Relaxed structures: NbIr

In NbIr, one Ir atom in 16 was replaced by Ni or Ag. All runs used one cell of 32 atoms, in which the atoms and the lattice relaxed.

NbIr (P4/mmm), relaxed in HSEsol:
{"group": "P4/mmm", "cell": {"a": 2.829, "c": 3.834}, "sites": [["Ir", "1d", 0.5, 0.5, 0.5], ["Nb", "1a", 0, 0, 0]]}

Ni substituting for Ir in NbIr (P4/mmm), 1 in 16, relaxed in r2SCAN:
{"group": "I4/mmm", "cell": {"a": 8.069, "c": 15.48}, "sites": [["Ir", "2b", 0, 0, 0.5], ["Ir", "4c", 0, 0.5, 0], ["Ir", "4d", 0, 0.5, 0.25], ["Ir", "4e", 0, 0, 0.2481], ["Ir", "8f", 0.25, 0.25, 0.25], ["Ir", "8h", 0.2472, 0.2472, 0], ["Nb", "16n", 0, 0.2491, 0.3743], ["Nb", "16n", 0, 0.2505, 0.1241], ["Ni", "2a", 0, 0, 0]]}

Ni substituting for Ir in NbIr (P4/mmm), 1 in 16, relaxed in PBEsol:
{"group": "I4/mmm", "cell": {"a": 8.009, "c": 15.432}, "sites": [["Ir", "2b", 0, 0, 0.5], ["Ir", "4c", 0, 0.5, 0], ["Ir", "4d", 0, 0.5, 0.25], ["Ir", "4e", 0, 0, 0.2491], ["Ir", "8f", 0.25, 0.25, 0.25], ["Ir", "8h", 0.2475, 0.2475, 0], ["Nb", "16n", 0, 0.2495, 0.1241], ["Nb", "16n", 0, 0.25, 0.3744], ["Ni", "2a", 0, 0, 0]]}

Ni substituting for Ir in NbIr (P4/mmm), 1 in 16, relaxed in r2SCAN+rVV10:
{"group": "I4/mmm", "cell": {"a": 8.044, "c": 15.446}, "sites": [["Ir", "2b", 0, 0, 0.5], ["Ir", "4c", 0, 0.5, 0], ["Ir", "4d", 0, 0.5, 0.25], ["Ir", "4e", 0, 0, 0.2484], ["Ir", "8f", 0.25, 0.25, 0.25], ["Ir", "8h", 0.2472, 0.2472, 0], ["Nb", "16n", 0, 0.2494, 0.3744], ["Nb", "16n", 0, 0.2501, 0.1241], ["Ni", "2a", 0, 0, 0]]}

Ni substituting for Ir in NbIr (P4/mmm), 1 in 16, relaxed in HSE06:
{"group": "I4/mmm", "cell": {"a": 8.047, "c": 15.396}, "sites": [["Ir", "2b", 0, 0, 0.5], ["Ir", "4c", 0, 0.5, 0], ["Ir", "4d", 0, 0.5, 0.25], ["Ir", "4e", 0, 0, 0.2395], ["Ir", "8f", 0.25, 0.25, 0.25], ["Ir", "8h", 0.2457, 0.2457, 0], ["Nb", "16n", 0, 0.2418, 0.3737], ["Nb", "16n", 0, 0.2593, 0.1243], ["Ni", "2a", 0, 0, 0]]}

Ni substituting for Ir in NbIr (P4/mmm), 1 in 16, relaxed in HSEsol:
{"group": "I4/mmm", "cell": {"a": 7.988, "c": 15.328}, "sites": [["Ir", "2b", 0, 0, 0.5], ["Ir", "4c", 0, 0.5, 0], ["Ir", "4d", 0, 0.5, 0.25], ["Ir", "4e", 0, 0, 0.241], ["Ir", "8f", 0.25, 0.25, 0.25], ["Ir", "8h", 0.246, 0.246, 0], ["Nb", "16n", 0, 0.2428, 0.3738], ["Nb", "16n", 0, 0.258, 0.1243], ["Ni", "2a", 0, 0, 0]]}

Ag substituting for Ir in NbIr (P4/mmm), 1 in 16, relaxed in r2SCAN:
{"group": "I4/mmm", "cell": {"a": 8.096, "c": 15.553}, "sites": [["Ag", "2a", 0, 0, 0], ["Ir", "2b", 0, 0, 0.5], ["Ir", "4c", 0, 0.5, 0], ["Ir", "4d", 0, 0.5, 0.25], ["Ir", "4e", 0, 0, 0.2408], ["Ir", "8f", 0.25, 0.25, 0.25], ["Ir", "8h", 0.2492, 0.2492, 0], ["Nb", "16n", 0, 0.2423, 0.3739], ["Nb", "16n", 0, 0.2616, 0.1264]]}

Ag substituting for Ir in NbIr (P4/mmm), 1 in 16, relaxed in PBEsol:
{"group": "I4/mmm", "cell": {"a": 8.029, "c": 15.516}, "sites": [["Ag", "2a", 0, 0, 0], ["Ir", "2b", 0, 0, 0.5], ["Ir", "4c", 0, 0.5, 0], ["Ir", "4d", 0, 0.5, 0.25], ["Ir", "4e", 0, 0, 0.2436], ["Ir", "8f", 0.25, 0.25, 0.25], ["Ir", "8h", 0.2493, 0.2493, 0], ["Nb", "16n", 0, 0.2441, 0.3743], ["Nb", "16n", 0, 0.2595, 0.1266]]}

Ag substituting for Ir in NbIr (P4/mmm), 1 in 16, relaxed in r2SCAN+rVV10:
{"group": "I4/mmm", "cell": {"a": 8.069, "c": 15.523}, "sites": [["Ag", "2a", 0, 0, 0], ["Ir", "2b", 0, 0, 0.5], ["Ir", "4c", 0, 0.5, 0], ["Ir", "4d", 0, 0.5, 0.25], ["Ir", "4e", 0, 0, 0.2413], ["Ir", "8f", 0.25, 0.25, 0.25], ["Ir", "8h", 0.2492, 0.2492, 0], ["Nb", "16n", 0, 0.2426, 0.3739], ["Nb", "16n", 0, 0.2612, 0.1263]]}

Ag substituting for Ir in NbIr (P4/mmm), 1 in 16, relaxed in HSE06:
{"group": "I4/mmm", "cell": {"a": 8.072, "c": 15.462}, "sites": [["Ag", "2a", 0, 0, 0], ["Ir", "2b", 0, 0, 0.5], ["Ir", "4c", 0, 0.5, 0], ["Ir", "4d", 0, 0.5, 0.25], ["Ir", "4e", 0, 0, 0.2376], ["Ir", "8f", 0.25, 0.25, 0.25], ["Ir", "8h", 0.2491, 0.2491, 0], ["Nb", "16n", 0, 0.2399, 0.3735], ["Nb", "16n", 0, 0.2645, 0.1261]]}

Ag substituting for Ir in NbIr (P4/mmm), 1 in 16, relaxed in HSEsol:
{"group": "I4/mmm", "cell": {"a": 8.01, "c": 15.404}, "sites": [["Ag", "2a", 0, 0, 0], ["Ir", "2b", 0, 0, 0.5], ["Ir", "4c", 0, 0.5, 0], ["Ir", "4d", 0, 0.5, 0.25], ["Ir", "4e", 0, 0, 0.2389], ["Ir", "8f", 0.25, 0.25, 0.25], ["Ir", "8h", 0.249, 0.249, 0], ["Nb", "16n", 0, 0.2406, 0.3736], ["Nb", "16n", 0, 0.2637, 0.1262]]}
